Relaxed structures: Na2MgSiO4

One point defect at a time was put into Na2MgSiO4: O vacancy (site 2 of 4); Na vacancy (site 2 of 2); Mg interstitial. The perfect cell has 32 atoms. Its lattice was held, and the atoms relaxed.

Na2MgSiO4 (Pc), relaxed in PBE (VASP):
{"group": "Pc", "cell": {"a": 5.334, "b": 5.569, "c": 8.816, "beta": 127.05}, "sites": [["Mg", "2a", 0.0017, 0.1858, 0.5004], ["Na", "2a", 0.486, 0.1822, 0.9944], ["Na", "2a", 0.738, 0.3338, 0.7497], ["O", "2a", 0.1485, 0.4006, 0.7167], ["O", "2a", 0.3011, 0.2107, 0.44], ["O", "2a", 0.5891, 0.2864, 0.278], ["O", "2a", 0.9823, 0.1544, 0.0568], ["Si", "2a", 0.2527, 0.3124, 0.2476]]}

A neutral O vacancy (site 2 of 4) in Na2MgSiO4 (Pc), 32-atom cell, relaxed in PBE (VASP):
31
Lattice="5.3338 5.5691 -0.0008 -5.3338 5.5691 0.0008 -5.3102 0 7.0374" pbc="T T T"
Mg 0.001 4.51 0.008
Na -2.547 6.605 0.027
Na 2.649 6.582 0.035
O -1.918 4.409 0.415
O 3.413 4.413 0.416
O -4.336 4.064 1.515
O 1.023 3.972 1.579
Na 0.082 7.479 1.747
Na 0.027 1.89 1.836
Si -2.71 3.856 1.755
Si -2.673 9.406 1.778
O -2.362 2.244 1.971
O -2.282 7.806 1.99
O -2.27 4.703 3.112
O -2.235 10.284 3.117
Mg -2.683 1.035 3.507
Mg -2.643 6.601 3.515
Na -5.26 4.515 3.583
Na 0.046 4.565 3.56
O -4.564 6.729 3.946
O 0.737 6.735 3.926
O -6.971 7.186 5.046
O -1.639 7.118 5.112
Na -2.599 3.71 5.274
Si -5.341 7.307 5.286
Na -2.56 9.256 5.278
Si -5.32 1.624 5.368
O -4.934 8.901 5.51
O -4.931 3.252 5.58
O -4.95 6.416 6.634
Mg -5.326 10.179 6.963

A neutral Na vacancy (site 2 of 2) in Na2MgSiO4 (Pc), 32-atom cell, spin-polarized, relaxed in PBE (VASP):
31
Lattice="5.3338 5.5691 -0.0008 -5.3338 5.5691 0.0008 -5.3102 0 7.0374" pbc="T T T"
Mg -0.024 4.527 0.04
Na -2.637 6.611 0.036
Na 2.703 6.58 0.018
O -1.949 4.408 0.431
O 3.402 4.389 0.376
O -4.364 3.883 1.492
O 1.056 3.988 1.552
Si -2.732 3.799 1.744
Na 0.062 7.312 1.795
Si -2.657 9.405 1.758
Na 0.052 1.982 1.894
O -2.309 2.219 1.98
O -2.274 7.805 1.992
O -2.493 4.698 3.106
O -2.169 10.296 3.067
Mg -2.664 1.011 3.506
Mg -2.63 6.612 3.519
Na -5.199 4.523 3.558
O -4.543 6.734 3.972
O 0.798 6.864 3.963
O -6.96 7.141 5.067
O -1.633 7.195 5.082
Na -2.512 3.71 5.216
Na -2.662 9.318 5.199
Si -5.339 1.763 5.317
Si -5.334 7.278 5.313
O -4.944 3.356 5.558
O -4.905 8.841 5.606
O -4.919 0.883 6.66
O -4.927 6.392 6.651
Mg -5.342 10.132 6.999

A neutral Mg interstitial in Na2MgSiO4 (Pc), 32-atom cell, relaxed in PBE (VASP):
33
Lattice="5.3338 5.5691 -0.0008 -5.3338 5.5691 0.0008 -5.3102 0 7.0374" pbc="T T T"
Mg 0.013 4.595 0.028
Na -2.361 6.604 0.031
Na 2.468 6.246 0.139
Mg -0.011 10.255 0.11
O -1.879 4.393 0.524
O -1.851 9.629 0.544
Na -0.978 2.277 0.67
O 0.986 3.828 1.503
O -4.257 4.682 1.788
Na 0.115 7.617 1.817
O -2.913 2.382 1.905
Si -2.74 4.016 1.898
Si -2.755 9.214 1.865
O -2.513 7.575 2.177
Mg -4.541 6.738 2.263
O -2.443 10.093 3.231
Mg -2.52 1.024 3.328
O -2.046 4.649 3.258
Na 0.244 4.468 3.582
Na -5.491 4.584 3.761
Mg -2.311 6.499 3.834
O 0.748 6.772 3.872
O -4.233 6.651 4.309
O -6.849 7.077 4.971
Si -5.137 1.735 5.315
Na -2.485 3.567 5.295
O -1.468 7.142 5.433
Si -5.283 7.323 5.413
Na -2.682 9.265 5.421
O -4.86 3.358 5.571
O -4.957 8.924 5.672
O -4.54 0.845 6.563
O -5.063 6.496 6.837
